Pb5HgSTe5 (Cm)

This crystal was built from Cd5HgSTe5 (Cm; itself made from CdTe by substitution) by replacing Cd by Pb.

PBEsol: plane-wave DFT (VASP), gave the structure
PBE0@PBE: hybrid DFT (GPAW), at the PBEsol geometry
PET-OMat-S: machine-learned potential, relaxed for itself

Computing times, on virtual CPUs of a shared server
Method | k-points | One run
PBEsol (VASP) | 6×6×3 | not given
GLLB-SC (GPAW) | 6×6×3 | 4.1 min on 6 CPUs
PBE0@PBE (GPAW) | 3×3×2 | 5.7 min on 6 CPUs
PET-OMat-S | n/a | under 1 s on 1 CPU
One run is the wall time to compute the 12-atom cell from scratch, at fixed geometry with those k-points, plus any analysis of its bands, orbitals and charges, which differs between methods.

The cell's proportions changed by 43% as it relaxed. A machine-learned potential finds that this structure, once disturbed, distorts and gains at least 44 meV per atom. The PBE0@PBE k-mesh misses a band edge, which was reached by a step of 0.12 eV along the PBEsol bands. Spin-orbit coupling is left out of the properties listed below, though the crystal holds Hg, Pb and Te. The formation energy's elemental references include the S8 molecule.

data_Pb5HgSTe5
_symmetry_space_group_name_H-M 'Cm'
_symmetry_Int_Tables_number 8
_cell_length_a 16.266
_cell_length_b 4.708
_cell_length_c 11.937
_cell_angle_alpha 90
_cell_angle_beta 93.04
_cell_angle_gamma 90
loop_
_atom_site_label
_atom_site_fract_x
_atom_site_fract_y
_atom_site_fract_z
S1 0.404 0 0.0659
Pb1 0.5217 0 0.8856
Pb2 0.2572 0 0.9403
Pb3 0.2041 0 0.5344
Pb4 0.9367 0 0.5882
Pb5 0.8744 0 0.1817
Te1 0.6771 0 0.0607
Te2 0.3561 0 0.7072
Te3 0.0915 0 0.7523
Te4 0.0348 0 0.3448
Te5 0.7755 0 0.4072
Hg1 0.6171 0 0.2816

At 0 K, PET-OMat-S finds almost no stiffness against one strain.

Band gap (eV): PBEsol gives 0.70, PBE0@PBE gives 1.75
Formation energy (eV/atom): PBEsol gives −0.233, PET-OMat-S gives −0.312
Volume per atom (Å³): PBEsol gives 38.03, PET-OMat-S gives 40.57
Harmonic-mean electron mass (m_e): PBEsol gives 0.298

In PBEsol the gap is indirect; the valence edge is mainly Te p and Pb s.